Hexagonal Cs2KCo2F9 from first principles

The starting structure is that of Cs3Fe2F9 (P-62c), with Fe replaced by Co, and the Cs on one of its sites replaced by K.

Method
VASP relaxed the atoms and the lattice in PBE+U, with PBE PAW potentials (F, K_sv, Co, Cs_sv), a 520 eV cutoff, Gaussian smearing of 0.05 eV, U = 3.32 eV on Co d and 4×4×2 k-points along the computed cell's own vectors. r2SCAN was run once at that geometry, with no U, from the same starting spins. The spins are collinear and spin–orbit coupling is left out, so no moment has an orbital part. An atom's moment is the part within a sphere round it, so the atoms' moments needn't add up to the cell's. In a test, such moments on V to Ni lay typically 0.2 to 0.4 μB from measured ordered moments. In a test, a search of spin orders like the one below ended with antiparallel spins for three in four known antiferromagnets, and with parallel ones for seven in eight ferromagnets.

Computing times, on virtual CPUs of a shared server
Method | k-points | Work | Runs | Total CPU time
PBE+U (VASP) | 4×4×2 | 1 cell of 28 atoms, relaxed | 11 | 12 h
r2SCAN (VASP) | 4×4×2 | 1 cell of 28 atoms, fixed geometry | 1 | 2.9 h
A total includes any relaxation, mostly from another method's geometry, and further runs for band edges, spin states, other properties or references, whose cells and meshes can differ.

The PBE+U formation energy is against the pure elements, each relaxed by the same method but with no U on Co. It includes the fitted corrections of Wang et al. (2021) that the Materials Project uses: −0.462 eV for each F and −1.638 eV for each Co. In a test on known compounds, such values lay typically 0.05 eV per atom from measured enthalpies, and over 0.18 in one case of ten. It doesn't show whether the crystal is stable against other compounds.

Structure
The crystal is hexagonal, P63/mmc (No. 194), with a = 6.216 Å, c = 15.113 Å. These and the sites are of the conventional cell, and the computed one has 28 atoms.

Element | Site | Position | Spin moment in PBE+U (μB) | Spin moment in r2SCAN (μB)
F | 6h | 0.2797, 0.1398, 1/4 | 0.13 | 0.14
F | 12k | 0.1536, 0.3072, 0.1019 | 0.16 | 0.18
K | 2c | 1/3, 2/3, 1/4 | 0.00 | 0.00
Co | 4e | 0, 0, 0.1581 | 3.23 | 3.19
Cs | 4f | 2/3, 1/3, 0.0697 | 0.00 | 0.00

Results
Property | Method and value
Net spin moment of the 28-atom cell | PBE+U gives 16.00 μB, r2SCAN gives 16.01 μB
Formation energy | PBE+U gives −2.642 eV/atom
Volume | PBE+U gives 18.06 Å³ per atom

In PBE+U the state given has parallel spins, and a gap at the computed k-points. Its spins started with sizes of 4 μB on Co. The crystal was first relaxed from a start with parallel spins, and two other patterns of signs were then tried at that geometry. The first state is the one given. The nearest other had antiparallel spins that cancel, and lay within 1 meV per atom of Co of it, above or below. So small a difference leaves the true order open. The same was done from low starting moments on Co, which ended 63 meV per atom higher, with no moment on Co. The relaxation kept the symmetry of the atoms and their starting spins. Any distortions of under 0.02 Å were then averaged out. The crystal started in the space group P-62c and ended in P63/mmc.